Computed properties of Mg2FeTaO6 (R3)

The starting structure is a calculated one from the Alexandria database (agm004952220).

We optimised the atoms and lattice with plane-wave r2SCAN in our DFT code, keeping the symmetry. For comparison we relaxed it with PBEsol (our DFT code) and the machine-learned potential SevenNet-0.

Computing times, on virtual CPUs of a shared AMD EPYC server
Method | k-points | One run
r2SCAN (our DFT code) | 6×6×6 | 95 s on 1 CPU
r2SCAN (VASP) | 6×6×6 | not given
PBEsol (our DFT code) | 6×6×6 | 55 s on 1 CPU
r2SCAN+rVV10 (our DFT code) | 6×6×6 | 53 s on 1 CPU
TASK (GPAW) | 6×6×6 | not given
HISS (our DFT code) | 3×3×3 | 68 s on 1 CPU
HSE06 (our DFT code) | 3×3×3 | 51 s on 1 CPU
SevenNet-0 | n/a | under 1 s on 1 CPU
PBEsol+DMFT (w2dynamics) | 8×8×8 | not given
One run is the wall time to compute the 10-atom cell from scratch, at fixed geometry with those k-points, plus any analysis of its bands, orbitals and charges, which differs between methods. DMFT's k-points and times are for primitive cells, which can have fewer atoms, and one run covers its bands and all the iterations of its loop.

r2SCAN often misses the gap of magnetic compounds like this one. Bulk Mg2FeTaO6 was computed with parallel spins. At its relaxed geometry under PBEsol, the lower of two antiparallel starts ends about 20 meV per magnetic atom lower, so the moment, gap and stability given are not the ground state's.

data_Mg2FeTaO6
_symmetry_space_group_name_H-M 'R3'
_symmetry_Int_Tables_number 146
_cell_length_a 5.136
_cell_length_b 5.136
_cell_length_c 13.887
_cell_angle_alpha 90
_cell_angle_beta 90
_cell_angle_gamma 120
loop_
_atom_site_label
_atom_site_fract_x
_atom_site_fract_y
_atom_site_fract_z
O1 0.0367 0.3478 0.2725
O2 0.3087 0.2915 0.1079
Mg1 0 0 0.0001
Mg2 0 0 0.4996
Fe1 0 0 0.7144
Ta1 0 0 0.2089

Mg has 6 O at 2.04 to 2.16 Å; Ta has 6 O at 1.92 to 2.09 Å; Fe has 6 O at 1.93 to 2.19 Å.

Method | Formation energy (eV/atom) | Bulk modulus (GPa) | Shear modulus (GPa)
r2SCAN | −2.709 | n/a | n/a
PBEsol | −2.437 | 166 | 75
SevenNet-0 | n/a | 154 | 71

At 0 K, PBEsol finds no imaginary vibration at the zone centre.